Relaxed structures: ZnZr4In5

In ZnZr4In5, every Zr atom was replaced by Ti, Hf or Ta. Each began in the structure of ZnZr4In5, and the atoms and the lattice relaxed within its symmetry.

ZnZr4In5 (P4/mmm), unstable to distortion according to a learned potential, relaxed in r2SCAN (our DFT code):
{"group": "P4/mmm", "cell": {"a": 3.242, "c": 20.369}, "sites": [["In", "1d", 0.5, 0.5, 0.5], ["In", "2h", 0.5, 0.5, 0.0833], ["In", "2h", 0.5, 0.5, 0.2901], ["Zn", "1a", 0, 0, 0], ["Zr", "2g", 0, 0, 0.1849], ["Zr", "2g", 0, 0, 0.3948]]}

ZnZr4In5 (P4/mmm), unstable to distortion according to a learned potential, relaxed in PBEsol (our DFT code):
{"group": "P4/mmm", "cell": {"a": 3.157, "c": 20.957}, "sites": [["In", "1d", 0.5, 0.5, 0.5], ["In", "2h", 0.5, 0.5, 0.0899], ["In", "2h", 0.5, 0.5, 0.2944], ["Zn", "1a", 0, 0, 0], ["Zr", "2g", 0, 0, 0.1913], ["Zr", "2g", 0, 0, 0.397]]}

ZnZr4In5 (P4/mmm), unstable to distortion according to a learned potential, relaxed in vdW-DF3-opt2 (Quantum ESPRESSO):
{"group": "P4/mmm", "cell": {"a": 3.186, "c": 20.982}, "sites": [["In", "1d", 0.5, 0.5, 0.5], ["In", "2h", 0.5, 0.5, 0.0908], ["In", "2h", 0.5, 0.5, 0.2949], ["Zn", "1a", 0, 0, 0], ["Zr", "2g", 0, 0, 0.1921], ["Zr", "2g", 0, 0, 0.3973]]}

ZnZr4In5 (P4/mmm), unstable to distortion according to a learned potential, relaxed in r2SCAN+SOC (our DFT code):
{"group": "P4/mmm", "cell": {"a": 3.241, "c": 20.357}, "sites": [["In", "1d", 0.5, 0.5, 0.5], ["In", "2h", 0.5, 0.5, 0.0833], ["In", "2h", 0.5, 0.5, 0.2901], ["Zn", "1a", 0, 0, 0], ["Zr", "2g", 0, 0, 0.1849], ["Zr", "2g", 0, 0, 0.3948]]}

ZnZr4In5 (P4/mmm), unstable to distortion according to a learned potential, relaxed in HSE06 (our DFT code):
{"group": "P4/mmm", "cell": {"a": 3.17, "c": 21.447}, "sites": [["In", "1d", 0.5, 0.5, 0.5], ["In", "2h", 0.5, 0.5, 0.0923], ["In", "2h", 0.5, 0.5, 0.2953], ["Zn", "1a", 0, 0, 0], ["Zr", "2g", 0, 0, 0.1928], ["Zr", "2g", 0, 0, 0.397]]}

ZnTi4In5 (P4/mmm), unstable to distortion according to a learned potential, relaxed in PBEsol (our DFT code):
{"group": "P4/mmm", "cell": {"a": 2.976, "c": 21.047}, "sites": [["In", "1d", 0.5, 0.5, 0.5], ["In", "2h", 0.5, 0.5, 0.1037], ["In", "2h", 0.5, 0.5, 0.3016], ["Ti", "2g", 0, 0, 0.2025], ["Ti", "2g", 0, 0, 0.3999], ["Zn", "1a", 0, 0, 0]]}

ZnTi4In5 (P4/mmm), unstable to distortion according to a learned potential, relaxed in vdW-DF3-opt2 (Quantum ESPRESSO):
{"group": "P4/mmm", "cell": {"a": 2.995, "c": 21.204}, "sites": [["In", "1d", 0.5, 0.5, 0.5], ["In", "2h", 0.5, 0.5, 0.1053], ["In", "2h", 0.5, 0.5, 0.3024], ["Ti", "2g", 0, 0, 0.2037], ["Ti", "2g", 0, 0, 0.4003], ["Zn", "1a", 0, 0, 0]]}

ZnTi4In5 (P4/mmm), unstable to distortion according to a learned potential, relaxed in HSE06 (our DFT code):
{"group": "P4/mmm", "cell": {"a": 2.993, "c": 21.394}, "sites": [["In", "1d", 0.5, 0.5, 0.5], ["In", "2h", 0.5, 0.5, 0.105], ["In", "2h", 0.5, 0.5, 0.3018], ["Ti", "2g", 0, 0, 0.2029], ["Ti", "2g", 0, 0, 0.3995], ["Zn", "1a", 0, 0, 0]]}

ZnHf4In5 (P4/mmm), unstable to distortion according to a learned potential, relaxed in PBEsol (our DFT code):
{"group": "P4/mmm", "cell": {"a": 3.103, "c": 21.359}, "sites": [["Hf", "2g", 0, 0, 0.1941], ["Hf", "2g", 0, 0, 0.3974], ["In", "1d", 0.5, 0.5, 0.5], ["In", "2h", 0.5, 0.5, 0.0925], ["In", "2h", 0.5, 0.5, 0.296], ["Zn", "1a", 0, 0, 0]]}

ZnHf4In5 (P4/mmm), unstable to distortion according to a learned potential, relaxed in vdW-DF3-opt2 (Quantum ESPRESSO):
{"group": "P4/mmm", "cell": {"a": 3.12, "c": 21.436}, "sites": [["Hf", "2g", 0, 0, 0.1947], ["Hf", "2g", 0, 0, 0.3976], ["In", "1d", 0.5, 0.5, 0.5], ["In", "2h", 0.5, 0.5, 0.0932], ["In", "2h", 0.5, 0.5, 0.2965], ["Zn", "1a", 0, 0, 0]]}

ZnHf4In5 (P4/mmm), unstable to distortion according to a learned potential, relaxed in HSE06 (our DFT code):
{"group": "P4/mmm", "cell": {"a": 3.135, "c": 21.675}, "sites": [["Hf", "2g", 0, 0, 0.1941], ["Hf", "2g", 0, 0, 0.3972], ["In", "1d", 0.5, 0.5, 0.5], ["In", "2h", 0.5, 0.5, 0.0935], ["In", "2h", 0.5, 0.5, 0.2961], ["Zn", "1a", 0, 0, 0]]}

ZnTa4In5 (P4/mmm), unstable to distortion according to a learned potential, relaxed in PBEsol (our DFT code):
{"group": "P4/mmm", "cell": {"a": 2.914, "c": 22.477}, "sites": [["In", "1d", 0.5, 0.5, 0.5], ["In", "2h", 0.5, 0.5, 0.1019], ["In", "2h", 0.5, 0.5, 0.3012], ["Ta", "2g", 0, 0, 0.2017], ["Ta", "2g", 0, 0, 0.4007], ["Zn", "1a", 0, 0, 0]]}

ZnTa4In5 (P4/mmm), unstable to distortion according to a learned potential, relaxed in vdW-DF3-opt2 (Quantum ESPRESSO):
{"group": "P4/mmm", "cell": {"a": 2.928, "c": 22.649}, "sites": [["In", "1d", 0.5, 0.5, 0.5], ["In", "2h", 0.5, 0.5, 0.103], ["In", "2h", 0.5, 0.5, 0.3018], ["Ta", "2g", 0, 0, 0.2025], ["Ta", "2g", 0, 0, 0.401], ["Zn", "1a", 0, 0, 0]]}

ZnTa4In5 (P4/mmm), unstable to distortion according to a learned potential, relaxed in r2SCAN+SOC (our DFT code):
{"group": "P4/mmm", "cell": {"a": 2.931, "c": 22.665}, "sites": [["In", "1d", 0.5, 0.5, 0.5], ["In", "2h", 0.5, 0.5, 0.1021], ["In", "2h", 0.5, 0.5, 0.3013], ["Ta", "2g", 0, 0, 0.2017], ["Ta", "2g", 0, 0, 0.4008], ["Zn", "1a", 0, 0, 0]]}

ZnTa4In5 (P4/mmm), unstable to distortion according to a learned potential, relaxed in HSE06 (our DFT code):
{"group": "P4/mmm", "cell": {"a": 2.928, "c": 22.821}, "sites": [["In", "1d", 0.5, 0.5, 0.5], ["In", "2h", 0.5, 0.5, 0.1038], ["In", "2h", 0.5, 0.5, 0.3021], ["Ta", "2g", 0, 0, 0.2027], ["Ta", "2g", 0, 0, 0.4012], ["Zn", "1a", 0, 0, 0]]}

ZnTa4In5 (P4/mmm), held on the lattice of ZnZr4In5, relaxed in r2SCAN (our DFT code):
{"group": "P4/mmm", "cell": {"a": 3.242, "c": 20.367}, "sites": [["In", "1d", 0.5, 0.5, 0.5], ["In", "2h", 0.5, 0.5, 0.105], ["In", "2h", 0.5, 0.5, 0.3028], ["Ta", "2g", 0, 0, 0.2058], ["Ta", "2g", 0, 0, 0.4005], ["Zn", "1a", 0, 0, 0]]}

ZnTa4In5 (P4/mmm), held on the lattice of ZnZr4In5, relaxed in PBEsol (our DFT code):
{"group": "P4/mmm", "cell": {"a": 3.177, "c": 20.672}, "sites": [["In", "1d", 0.5, 0.5, 0.5], ["In", "2h", 0.5, 0.5, 0.1059], ["In", "2h", 0.5, 0.5, 0.3041], ["Ta", "2g", 0, 0, 0.2063], ["Ta", "2g", 0, 0, 0.4026], ["Zn", "1a", 0, 0, 0]]}

ZnTa4In5 (P4/mmm), held on the lattice of ZnZr4In5, relaxed in vdW-DF3-opt2 (Quantum ESPRESSO):
{"group": "P4/mmm", "cell": {"a": 3.174, "c": 21.151}, "sites": [["In", "1d", 0.5, 0.5, 0.5], ["In", "2h", 0.5, 0.5, 0.1091], ["In", "2h", 0.5, 0.5, 0.3058], ["Ta", "2g", 0, 0, 0.2089], ["Ta", "2g", 0, 0, 0.4036], ["Zn", "1a", 0, 0, 0]]}

ZnTa4In5 (P4/mmm), held on the lattice of ZnZr4In5, relaxed in HSE06 (our DFT code):
{"group": "P4/mmm", "cell": {"a": 3.17, "c": 21.447}, "sites": [["In", "1d", 0.5, 0.5, 0.5], ["In", "2h", 0.5, 0.5, 0.1108], ["In", "2h", 0.5, 0.5, 0.3063], ["Ta", "2g", 0, 0, 0.2103], ["Ta", "2g", 0, 0, 0.4033], ["Zn", "1a", 0, 0, 0]]}
